Monoclinic AlInPBr from first principles

AlInPBr was built from In2PBr (Pmn21; itself made from InS by substitution) by making a 2 + 2 superlattice of In and Al (001) planes (on the ordered crystal's own axes).

Structure relaxed by PBEsol in the program Quantum ESPRESSO. Also run on that structure: revTPSS (VASP) and PBE+D3 (VASP).

The formation energy's elemental references include the Br2 molecule and orthorhombic P.

{"space_group": "Pm (No. 6)", "abc_angstrom": [4.623, 3.964, 10.762], "angles": [90, 90.46, 90], "sites": [["P", "1b", 0.7484, 0.5, 0.8462], ["P", "1a", 0.2075, 0, 0.3394], ["Br", "1b", 0.6724, 0.5, 0.1536], ["Br", "1a", 0.2989, 0, 0.6457], ["Al", "1b", 0.944, 0.5, 0.3748], ["In", "1b", 0.7561, 0.5, 0.6137], ["Al", "1a", 0.3031, 0, 0.1292], ["In", "1a", 0.0696, 0, 0.8974]]}

Band gap (eV): PBEsol gives 0.80, revTPSS gives 0.91, PBE+D3 gives 0.89
Formation energy (eV/atom): PBEsol gives −0.270
Volume per atom (Å³): PBEsol gives 24.65
Harmonic-mean electron mass (m_e): revTPSS gives 0.339, PBE+D3 gives 0.346
Harmonic-mean hole mass (m_e): PBE+D3 gives 0.64
Mean electronic permittivity: PBE+D3 gives 11.04

In PBEsol the gap is indirect; the valence edge is mainly P p and Br p. The machine-learned potential SevenNet-0 has no result, as it relaxes the crystal to another structure.

Computing times, on virtual CPUs of a shared server
Method | k-points | One run
PBEsol (Quantum ESPRESSO) | 6×5×2 | 2.5 min on 4 CPUs
PBE+D3 (VASP) | 6×5×2 | not given
revTPSS (VASP) | 6×5×2 | not given
One run is the wall time to compute the 8-atom cell from scratch, at fixed geometry with those k-points, plus any analysis of its bands, orbitals and charges, which differs between methods.